Hexagonal NbCu from first principles

This crystal was modelled from TiCu (P-6m2; itself made from Ti by substitution) by replacing Ti by Nb.

Method
LDA: plane-wave DFT (our DFT code), gave the structure
MACE-MPA-0: machine-learned potential, relaxed for itself
PBEsol: plane-wave DFT (GPAW), relaxed for itself

Computing times, on virtual CPUs of a shared Intel Xeon (Granite Rapids) server
Method | k-points | One run
LDA (our DFT code) | 15×15×8 | 22 s on 1 CPU
PBEsol (GPAW) | 15×15×8 | not given
MACE-MPA-0 | n/a | under 1 s on 1 CPU
One run is the wall time to compute the 2-atom cell from scratch, at fixed geometry with those k-points, plus any analysis of its bands, orbitals and charges, which differs between methods.

A machine-learned potential finds that this structure, once disturbed, distorts and gains at least 148 meV per atom. The density of states is a broadened average over interpolated bands, and can be 20% or more from the value at the Fermi level itself. The Fermi velocity is from interpolated bands, which at times puts it 10 to 20% too low.

Structure
data_NbCu
_symmetry_space_group_name_H-M 'P-6m2'
_symmetry_Int_Tables_number 187
_cell_length_a 2.701
_cell_length_b 2.701
_cell_length_c 4.562
_cell_angle_alpha 90
_cell_angle_beta 90
_cell_angle_gamma 120
loop_
_atom_site_label
_atom_site_fract_x
_atom_site_fract_y
_atom_site_fract_z
Nb1 0 0 0.5
Cu1 0.6667 0.3333 0

Properties
Property | LDA | MACE-MPA-0 | PBEsol
Formation energy (eV/atom) | 0.252 | 0.307 | 0.236
Volume per atom (Å³) | 14.41 | 15.82 | 14.84
Density of states at E_F (states/eV per atom) | 0.78 | n/a | 0.80
Highest phonon at Γ (cm⁻¹) | 237 | 194 | n/a
Mean Fermi velocity (10⁵ m/s) | 5.1 | n/a | 5.0

It has no band gap in LDA, and the states at the Fermi level are mainly Nb d.

Stability
At 0 K, LDA finds it unstable against strain, though local-orbital BLYP in the program SIESTA finds no imaginary vibration at the zone centre. In LDA it is unstable against its elements.